Relaxed structures: Ga4Al3N7

In Ga4Al3N7, every Al atom was replaced by B, Y or In. Each began in the structure of Ga4Al3N7, and the atoms and the lattice relaxed within its symmetry.

Ga4B3N7 (R3m), relaxed in PBEsol:
{"group": "R3m", "cell": {"a": 2.93, "c": 50.726}, "sites": [["B", "3a", 0, 0, 0.0232], ["B", "3a", 0, 0, 0.1567], ["B", "3a", 0, 0, 0.4497], ["Ga", "3a", 0, 0, 0.3083], ["Ga", "3a", 0, 0, 0.5884], ["Ga", "3a", 0, 0, 0.7351], ["Ga", "3a", 0, 0, 0.8686], ["N", "3a", 0, 0, 0.0527], ["N", "3a", 0, 0, 0.1863], ["N", "3a", 0, 0, 0.3464], ["N", "3a", 0, 0, 0.4797], ["N", "3a", 0, 0, 0.6258], ["N", "3a", 0, 0, 0.7731], ["N", "3a", 0, 0, 0.9059]]}

Ga4B3N7 (R3m), relaxed in r2SCAN:
{"group": "R3m", "cell": {"a": 2.938, "c": 50.665}, "sites": [["B", "3a", 0, 0, 0.5502], ["B", "3a", 0, 0, 0.8431], ["B", "3a", 0, 0, 0.9768], ["Ga", "3a", 0, 0, 0.1314], ["Ga", "3a", 0, 0, 0.265], ["Ga", "3a", 0, 0, 0.4116], ["Ga", "3a", 0, 0, 0.6918], ["N", "3a", 0, 0, 0.094], ["N", "3a", 0, 0, 0.227], ["N", "3a", 0, 0, 0.3742], ["N", "3a", 0, 0, 0.5203], ["N", "3a", 0, 0, 0.6538], ["N", "3a", 0, 0, 0.8136], ["N", "3a", 0, 0, 0.9472]]}

Ga4Y3N7 (R3m), unstable to distortion according to a learned potential, relaxed in PBEsol:
{"group": "R3m", "cell": {"a": 3.224, "c": 53.683}, "sites": [["Ga", "3a", 0, 0, 0.2833], ["Ga", "3a", 0, 0, 0.5723], ["Ga", "3a", 0, 0, 0.7121], ["Ga", "3a", 0, 0, 0.8612], ["N", "3a", 0, 0, 0.0669], ["N", "3a", 0, 0, 0.2168], ["N", "3a", 0, 0, 0.3571], ["N", "3a", 0, 0, 0.5065], ["N", "3a", 0, 0, 0.6382], ["N", "3a", 0, 0, 0.7867], ["N", "3a", 0, 0, 0.9279], ["Y", "3a", 0, 0, 0.1471], ["Y", "3a", 0, 0, 0.4263], ["Y", "3a", 0, 0, 0.9977]]}

Ga4Y3N7 (R3m), unstable to distortion according to a learned potential, relaxed in r2SCAN:
{"group": "R3m", "cell": {"a": 3.231, "c": 54.004}, "sites": [["Ga", "3a", 0, 0, 0.2831], ["Ga", "3a", 0, 0, 0.5723], ["Ga", "3a", 0, 0, 0.712], ["Ga", "3a", 0, 0, 0.8615], ["N", "3a", 0, 0, 0.0668], ["N", "3a", 0, 0, 0.2169], ["N", "3a", 0, 0, 0.3571], ["N", "3a", 0, 0, 0.5068], ["N", "3a", 0, 0, 0.6379], ["N", "3a", 0, 0, 0.7868], ["N", "3a", 0, 0, 0.9277], ["Y", "3a", 0, 0, 0.1472], ["Y", "3a", 0, 0, 0.4263], ["Y", "3a", 0, 0, 0.9975]]}

Ga4In3N7 (R3m), unstable to distortion according to a learned potential, relaxed in HSE06:
{"group": "R3m", "cell": {"a": 3.108, "c": 53.546}, "sites": [["Ga", "3a", 0, 0, 0.2834], ["Ga", "3a", 0, 0, 0.5719], ["Ga", "3a", 0, 0, 0.7129], ["Ga", "3a", 0, 0, 0.8605], ["In", "3a", 0, 0, 0.1457], ["In", "3a", 0, 0, 0.4276], ["In", "3a", 0, 0, 0.9981], ["N", "3a", 0, 0, 0.068], ["N", "3a", 0, 0, 0.2162], ["N", "3a", 0, 0, 0.3576], ["N", "3a", 0, 0, 0.5053], ["N", "3a", 0, 0, 0.6385], ["N", "3a", 0, 0, 0.7867], ["N", "3a", 0, 0, 0.9276]]}

Ga4In3N7 (R3m), unstable to distortion according to a learned potential, relaxed in PBEsol:
{"group": "R3m", "cell": {"a": 3.115, "c": 53.689}, "sites": [["Ga", "3a", 0, 0, 0.2833], ["Ga", "3a", 0, 0, 0.5719], ["Ga", "3a", 0, 0, 0.7128], ["Ga", "3a", 0, 0, 0.8605], ["In", "3a", 0, 0, 0.1458], ["In", "3a", 0, 0, 0.4276], ["In", "3a", 0, 0, 0.9981], ["N", "3a", 0, 0, 0.0679], ["N", "3a", 0, 0, 0.2162], ["N", "3a", 0, 0, 0.3578], ["N", "3a", 0, 0, 0.5055], ["N", "3a", 0, 0, 0.6384], ["N", "3a", 0, 0, 0.7867], ["N", "3a", 0, 0, 0.9276]]}

Ga4In3N7 (R3m), unstable to distortion according to a learned potential, relaxed in r2SCAN:
{"group": "R3m", "cell": {"a": 3.117, "c": 53.711}, "sites": [["Ga", "3a", 0, 0, 0.1395], ["Ga", "3a", 0, 0, 0.2872], ["Ga", "3a", 0, 0, 0.4281], ["Ga", "3a", 0, 0, 0.7167], ["In", "3a", 0, 0, 0.0019], ["In", "3a", 0, 0, 0.5724], ["In", "3a", 0, 0, 0.8542], ["N", "3a", 0, 0, 0.0724], ["N", "3a", 0, 0, 0.2133], ["N", "3a", 0, 0, 0.3616], ["N", "3a", 0, 0, 0.4946], ["N", "3a", 0, 0, 0.6423], ["N", "3a", 0, 0, 0.7838], ["N", "3a", 0, 0, 0.932]]}
